Relaxed structures: Zn6P3BrCl2

In Zn6P3BrCl2, every P atom was replaced by As, Sb or Bi. Each began in the structure of Zn6P3BrCl2, and the atoms and the lattice relaxed within its symmetry.

Zn6As3BrCl2 (P31m), held on the lattice of Zn6P3BrCl2, relaxed in PBE+D3(BJ):
{"group": "P31m", "cell": {"a": 6.862, "c": 6.652}, "sites": [["As", "3c", 0, 0.6651, 0.3983], ["Br", "1a", 0, 0, 0.8652], ["Cl", "2b", "1/3", "2/3", 0.874], ["Zn", "1a", 0, 0, 0.4311], ["Zn", "2b", "1/3", "2/3", 0.4503], ["Zn", "3c", 0, 0.6562, 0.0474]]}
